Crystal record: Au3AgIn2 (P3m1)

The starting structure is that of Au (P6_3/mmc), with 1/3 of the Au replaced by In and 1/6 of the Au replaced by Ag in one ordered arrangement.

Method
The geometry is from PBEsol (our DFT code, 420 eV cutoff) under symmetry constraints. Single-point runs followed with the hybrid HSE06 (our DFT code). Values from the machine-learned potential PET-OMat-S follow a separate relaxation.

Computing times, on virtual CPUs of a shared AMD EPYC server
Method | k-points | One run
PBEsol (our DFT code) | 13×13×3 | 47 s on 1 CPU
v2-sregTM (VASP) | 13×13×3 | not given
r2SCAN (GPAW) | 13×13×3 | not given
HSE06 (our DFT code) | 11×11×3 | 1.9 min on 6 CPUs
PET-OMat-S | n/a | under 1 s on 1 CPU
One run is the wall time to compute the 6-atom cell from scratch, at fixed geometry with those k-points, plus any analysis of its bands, orbitals and charges, which differs between methods.

A machine-learned potential finds that this structure, once disturbed, distorts and gains at least 71 meV per atom. HSE06 tends to make a metal's bands too wide and its moments too large, so a GGA is often nearer to measurement. The density of states is a broadened average over interpolated bands, and can be 20% or more from the value at the Fermi level itself.

Properties
Method | Formation energy (eV/atom) | Volume per atom (Å³) | Bulk modulus (GPa) | Density of states at E_F (states/eV per atom)
PBEsol | −0.028 | 19.01 | n/a | 0.32
HSE06 | n/a | n/a | n/a | 0.24
PET-OMat-S | −0.054 | 20.28 | 78 | n/a

It has no band gap in PBEsol. It has none in HSE06 either.

Stability
At 0 K, PET-OMat-S finds it unstable, with imaginary vibration in a supercell of 24 atoms (down to 26i cm⁻¹).

Structure
data_Au3AgIn2
_symmetry_space_group_name_H-M 'P3m1'
_symmetry_Int_Tables_number 156
_cell_length_a 3.193
_cell_length_b 3.193
_cell_length_c 12.921
_cell_angle_alpha 90
_cell_angle_beta 90
_cell_angle_gamma 120
loop_
_atom_site_label
_atom_site_fract_x
_atom_site_fract_y
_atom_site_fract_z
Ag1 0.3333 0.6667 0.5854
In1 0.6667 0.3333 0.4148
In2 0.3333 0.6667 0.9173
Au1 0.3333 0.6667 0.2488
Au2 0.6667 0.3333 0.083
Au3 0.6667 0.3333 0.7507